Zr3Rh4Ni (P4/mmm)

Zr3Rh4Ni was modelled from Ti3Rh4Pd (P4/mmm) by replacing Pd by Ni, then replacing Ti by Zr.

The geometry is from r2SCAN (VASP, 450 eV cutoff) under symmetry constraints. Values from PBEsol (VASP) and the machine-learned potential PET-OMat-S follow a separate relaxation.

Computing times, on virtual CPUs of a shared AMD EPYC server
Method | k-points | One run
r2SCAN (VASP) | 9×9×6 | 4.9 min on 4 CPUs
PBEsol (VASP) | 9×9×6 | 94 s on 2 CPUs
MS1 (VASP) | 9×9×6 | 11 min on 4 CPUs
PET-OMat-S | n/a | under 1 s on 1 CPU
One run is the wall time to compute the 8-atom cell from scratch, at fixed geometry with those k-points, plus any analysis of its bands, orbitals and charges, which differs between methods.

A machine-learned potential finds that this structure, once disturbed, distorts and gains at least 40 meV per atom. The properties listed below are for a state with no moment on Ni. The density of states is a broadened average over interpolated bands, and can be 20% or more from the value at the Fermi level itself. A review of the runs doubts the density of states, as the average over energy may be far from the value at the Fermi level itself, and can even change the other way.

data_Zr3Rh4Ni
_symmetry_space_group_name_H-M 'P4/mmm'
_symmetry_Int_Tables_number 123
_cell_length_a 4.438
_cell_length_b 4.438
_cell_length_c 6.613
_cell_angle_alpha 90
_cell_angle_beta 90
_cell_angle_gamma 90
loop_
_atom_site_label
_atom_site_fract_x
_atom_site_fract_y
_atom_site_fract_z
Zr1 0 0 0
Zr2 0 0 0.5
Zr3 0.5 0.5 0
Rh1 0 0.5 0.2485
Ni1 0.5 0.5 0.5

Property | r2SCAN | PBEsol | PET-OMat-S
Formation energy (eV/atom) | −0.659 | −0.606 | −0.618
Volume per atom (Å³) | 16.28 | 15.90 | 16.50
Bulk modulus (GPa) | n/a | n/a | 160
Density of states at E_F (states/eV per atom) | 0.51 | 0.59 | n/a

It has no band gap in r2SCAN, and the states at the Fermi level are mainly Rh d, Ni d and Zr d.

At 0 K, PET-OMat-S finds it unstable, with imaginary vibration in a supercell of 64 atoms (down to 87i cm⁻¹).